Relaxed structures: SnSi2Ge3

Films of SnSi2Ge3 with (100) faces were cut to different thicknesses. Hydrogen caps every broken bond. Indices refer to the conventional cell of the ordered crystal (I-4m2). On the cubic axes of the simpler crystal in which Si and Sn aren't told apart, (100) is of the type {110}. The in-plane lattice was held at the bulk's, and all atoms relaxed.

The (100) surface of SnSi2Ge3 (I-4m2), 4.1 Å film, hydrogen-capped, relaxed in PBEsol (GPAW):
24
Lattice="17.222 0 0 0 4.0528 0 0 0 17.7634" pbc="T T F"
H 16.231 2.026 6.387
H 2.418 0 6.534
H 7.972 0 6.606
H 4.846 2.026 6.605
H 13.811 0 6.754
H 10.681 2.026 6.813
Ge 1.55 0 7.83
Si 5.718 2.026 7.837
Sn 17.197 2.026 7.815
Ge 7.031 0 7.854
Ge 12.893 0 8.02
Si 11.577 2.026 8.026
Si 2.966 0 9.738
Ge 4.282 2.026 9.743
Sn 8.586 0 9.948
Si 14.329 0 9.927
Ge 10.161 2.026 9.933
Ge 15.642 2.026 9.909
H 2.07 0 10.95
H 5.2 2.026 11.009
H 13.457 0 11.158
H 11.029 2.026 11.23
H 16.583 2.026 11.158
H 7.62 0 11.376
